Computed properties of Hf2AuAg3 (P4mm)

This crystal was built from Sc2AuAg3 (P4mm) by replacing Sc by Hf.

Method
The geometry is from r2SCAN (our DFT code, 500 eV cutoff) under symmetry constraints. Values from PBEsol (our DFT code) and the machine-learned potential PET-OMat-S follow a separate relaxation.

Computing times, on virtual CPUs of a shared AMD EPYC server
Method | k-points | One run
r2SCAN (our DFT code) | 10×10×4 | 91 s on 1 CPU
r2SCAN (GPAW) | 10×10×4 | not given
PBEsol (our DFT code) | 10×10×4 | 53 s on 1 CPU
mBEEF (VASP) | 10×10×4 | not given
r2SCAN+rVV10 (our DFT code) | 10×10×4 | 2.9 min on 1 CPU
HSEsol (VASP) | 6×6×2 | not given
HSE06 (our DFT code) | 10×10×4 | 77 s on 8 CPUs
PET-OMat-S | n/a | under 1 s on 1 CPU
One run is the wall time to compute the 6-atom cell from scratch, at fixed geometry with those k-points, plus any analysis of its bands, orbitals and charges, which differs between methods.

Structure
The crystal is tetragonal (P4mm). Its primitive cell in POSCAR format:
Hf2AuAg3
1.0
3.5244 0 0
0 3.5244 0
0 0 8.8709
Hf Ag Au
2 3 1
Direct
0 0 0.9982
0.5 0.5 0.4924
0 0 0.3248
0 0 0.6664
0.5 0.5 0.8215
0.5 0.5 0.1605

Properties
Property | r2SCAN | PBEsol | PET-OMat-S
Formation energy (eV/atom) | −0.148 | −0.206 | −0.184
Volume per atom (Å³) | 18.36 | 17.94 | 18.75
Highest TO phonon at Γ (cm⁻¹) | n/a | 165 | 156

It has no band gap in r2SCAN. It has none in HSE06 either.

Stability
At 0 K, PBEsol finds it unstable against strain.